Relaxed structures: Co7Cu

The amount of Fe in Co7Cu was varied, by putting it in place of one Co atom (site 4 of 4) in cells of 32 and 8 atoms. In each cell the atoms and the lattice relaxed.

Fe substituting for Co (site 4 of 4) in Co7Cu (R-3m), 3.57% Fe, spin-polarized, relaxed in r2SCAN:
{"group": "R3m", "cell": {"a": 4.964, "c": 49.141}, "sites": [["Co", "3a", 0, 0, 0.1254], ["Co", "3a", 0, 0, 0.2495], ["Co", "3a", 0, 0, 0.5], ["Co", "3a", 0, 0, 0.6233], ["Co", "3a", 0, 0, 0.7503], ["Co", "3a", 0, 0, 0.8747], ["Co", "9b", 0.0003, 0.5001, 0.2494], ["Co", "9b", 0.0003, 0.5002, 0.6235], ["Co", "9b", 0.0025, 0.5013, 0.7511], ["Co", "9b", 0.1667, 0.3334, 0.8335], ["Co", "9b", 0.1667, 0.3335, 0.208], ["Co", "9b", 0.1667, 0.3335, 0.7095], ["Co", "9b", 0.167, 0.334, 0.4587], ["Cu", "3a", 0, 0, 0], ["Cu", "9b", 0.1669, 0.3338, 0.333], ["Fe", "3a", 0, 0, 0.3764]]}

Fe substituting for Co (site 4 of 4) in Co7Cu (R-3m), 3.57% Fe, spin-polarized, relaxed in PBEsol:
{"group": "R3m", "cell": {"a": 4.911, "c": 48.424}, "sites": [["Co", "3a", 0, 0, 0.1231], ["Co", "3a", 0, 0, 0.2502], ["Co", "3a", 0, 0, 0.3746], ["Co", "3a", 0, 0, 0.6255], ["Co", "3a", 0, 0, 0.7495], ["Co", "3a", 0, 0, 0], ["Co", "9b", 0, 0.5, 0.7495], ["Co", "9b", 0.0001, 0.5001, 0.6255], ["Co", "9b", 0.0002, 0.5001, 0.3746], ["Co", "9b", 0.0003, 0.5001, 0.0001], ["Co", "9b", 0.0004, 0.5002, 0.1233], ["Co", "9b", 0.0033, 0.5017, 0.2509], ["Co", "9b", 0.1668, 0.3335, 0.2099], ["Cu", "3a", 0, 0, 0.5], ["Cu", "9b", 0.1669, 0.3339, 0.8331], ["Fe", "3a", 0, 0, 0.8764]]}

Fe substituting for Co (site 4 of 4) in Co7Cu (R-3m), 14.3% Fe, spin-polarized, relaxed in r2SCAN:
8
Lattice="1.2444 2.1553 0 -1.2444 2.1553 0 0 -1.4369 16.4496" pbc="T T T"
Fe 0 1.437 2.098
Co 0 2.874 4.206
Co 0 0 6.213
Co 0 1.437 8.244
Co 0 2.874 10.267
Co 0 0 12.3
Co 0 1.437 14.292
Cu 0 2.874 16.404

Fe substituting for Co (site 4 of 4) in Co7Cu (R-3m), 14.3% Fe, spin-polarized, relaxed in PBEsol:
8
Lattice="1.2286 2.128 0 -1.2286 2.128 0 0 -1.4187 16.2104" pbc="T T T"
Fe 0 1.419 2.082
Co 0 2.837 4.128
Co 0 0 6.109
Co 0 1.419 8.125
Co 0 2.837 10.108
Co 0 0 12.129
Co 0 1.419 14.086
Cu 0 2.837 16.181
